Relaxed structures: FeNi2

The outermost plane of Fe on both faces of a (001) film of FeNi2 was replaced by Mn, Co or Pt. The film has 15 atoms in its cell. They relaxed, at the in-plane lattice that an earlier step gave it.

A (001) film of FeNi2, about 9 Å thick, spin-polarized, relaxed in PBEsol:
15
Lattice="5.5215 0 0 -1.105 3.3138 0 0 0 19.9927" pbc="T T F"
Fe 3.568 3.031 6.508
Ni 2.486 0.829 6.559
Ni 0.257 1.927 6.557
Fe 0.863 0.288 8.222
Ni 4.143 1.382 8.241
Ni 1.943 2.489 8.257
Ni 2.479 0.827 9.996
Ni 0.254 1.926 9.996
Fe 3.555 3.026 9.996
Ni 1.943 2.489 11.736
Fe 0.863 0.288 11.771
Ni 4.143 1.382 11.752
Ni 2.486 0.829 13.434
Ni 0.257 1.927 13.435
Fe 3.568 3.031 13.484

A (001) film of FeNi2, about 9 Å thick, spin-polarized, relaxed in r2SCAN:
15
Lattice="5.5215 0 0 -1.105 3.3138 0 0 0 19.9927" pbc="T T F"
Fe 3.557 3.027 6.402
Ni 2.481 0.827 6.493
Ni 0.245 1.923 6.487
Fe 0.882 0.294 8.191
Ni 4.142 1.381 8.204
Ni 1.949 2.491 8.219
Ni 2.488 0.829 9.996
Ni 0.268 1.931 9.996
Fe 3.54 3.022 9.996
Fe 0.882 0.294 11.802
Ni 4.142 1.381 11.789
Ni 1.949 2.491 11.774
Ni 2.481 0.827 13.499
Ni 0.245 1.923 13.506
Fe 3.557 3.027 13.591

A (001) film of FeNi2, about 9 Å thick, with Mn for the outermost Fe, spin-polarized, relaxed in PBEsol:
15
Lattice="5.5215 0 0 -1.105 3.3138 0 0 0 19.9766" pbc="T T F"
Mn 3.554 3.026 6.351
Ni 2.446 0.816 6.568
Ni 0.299 1.941 6.566
Fe 0.862 0.288 8.23
Ni 4.144 1.382 8.225
Ni 1.952 2.492 8.259
Ni 2.482 0.828 9.988
Ni 0.264 1.929 9.988
Fe 3.546 3.023 9.988
Fe 0.862 0.288 11.746
Ni 1.952 2.492 11.717
Ni 4.144 1.382 11.751
Ni 2.446 0.816 13.409
Ni 0.299 1.941 13.411
Mn 3.554 3.026 13.626

A (001) film of FeNi2, about 9 Å thick, with Mn for the outermost Fe, spin-polarized, relaxed in r2SCAN:
15
Lattice="5.5215 0 0 -1.105 3.3138 0 0 0 19.9766" pbc="T T F"
Mn 3.552 3.025 6.23
Ni 2.424 0.808 6.518
Ni 0.331 1.951 6.488
Fe 0.862 0.287 8.203
Ni 4.142 1.381 8.17
Ni 1.951 2.492 8.229
Ni 2.488 0.83 9.988
Ni 0.27 1.931 9.988
Fe 3.528 3.017 9.988
Ni 1.951 2.492 11.748
Fe 0.862 0.287 11.774
Ni 4.142 1.381 11.806
Ni 2.424 0.808 13.459
Ni 0.331 1.951 13.489
Mn 3.552 3.025 13.746

A (001) film of FeNi2, about 9 Å thick, with Co for the outermost Fe, spin-polarized, relaxed in PBEsol:
15
Lattice="5.5215 0 0 -1.105 3.3138 0 0 0 19.9766" pbc="T T F"
Ni 2.509 0.836 6.565
Ni 0.245 1.923 6.55
Co 3.583 3.036 6.566
Fe 0.843 0.281 8.196
Ni 4.145 1.382 8.237
Ni 1.933 2.486 8.239
Ni 2.479 0.827 9.988
Ni 0.258 1.927 9.988
Fe 3.556 3.027 9.988
Ni 4.145 1.382 11.74
Ni 1.933 2.486 11.737
Fe 0.843 0.281 11.78
Ni 2.509 0.836 13.411
Ni 0.245 1.923 13.426
Co 3.583 3.036 13.411

A (001) film of FeNi2, about 9 Å thick, with Co for the outermost Fe, spin-polarized, relaxed in r2SCAN:
15
Lattice="5.5215 0 0 -1.105 3.3138 0 0 0 19.9766" pbc="T T F"
Ni 2.494 0.832 6.502
Ni 0.261 1.928 6.483
Co 3.581 3.035 6.463
Fe 0.86 0.287 8.167
Ni 4.146 1.382 8.194
Ni 1.925 2.483 8.2
Ni 2.48 0.827 9.988
Ni 0.263 1.929 9.988
Fe 3.534 3.02 9.988
Fe 0.86 0.287 11.81
Ni 4.146 1.382 11.783
Ni 1.925 2.483 11.777
Ni 2.494 0.832 13.474
Ni 0.261 1.928 13.494
Co 3.581 3.035 13.513

A (001) film of FeNi2, about 9 Å thick, with Pt for the outermost Fe, spin-polarized, relaxed in PBEsol:
15
Lattice="5.5215 0 0 -1.105 3.3138 0 0 0 19.9766" pbc="T T F"
Pt 3.573 3.032 6.371
Ni 2.435 0.812 6.528
Ni 0.323 1.949 6.508
Fe 0.848 0.283 8.195
Ni 4.163 1.388 8.241
Ni 1.916 2.48 8.254
Ni 2.482 0.828 9.988
Ni 0.266 1.93 9.988
Fe 3.543 3.023 9.988
Ni 4.163 1.388 11.736
Ni 1.916 2.48 11.722
Fe 0.848 0.283 11.782
Ni 2.435 0.812 13.449
Ni 0.323 1.949 13.468
Pt 3.573 3.032 13.606

A (001) film of FeNi2, about 9 Å thick, with Pt for the outermost Fe, spin-polarized, relaxed in r2SCAN:
15
Lattice="5.5215 0 0 -1.105 3.3138 0 0 0 19.9766" pbc="T T F"
Pt 3.562 3.029 6.297
Ni 0.329 1.951 6.433
Ni 2.421 0.807 6.467
Fe 0.853 0.284 8.154
Ni 4.172 1.391 8.191
Ni 1.922 2.482 8.211
Ni 2.482 0.828 9.988
Ni 0.274 1.933 9.988
Fe 3.534 3.019 9.988
Fe 0.853 0.284 11.822
Ni 4.172 1.391 11.786
Ni 1.922 2.482 11.766
Ni 2.421 0.807 13.51
Ni 0.329 1.951 13.544
Pt 3.562 3.029 13.679
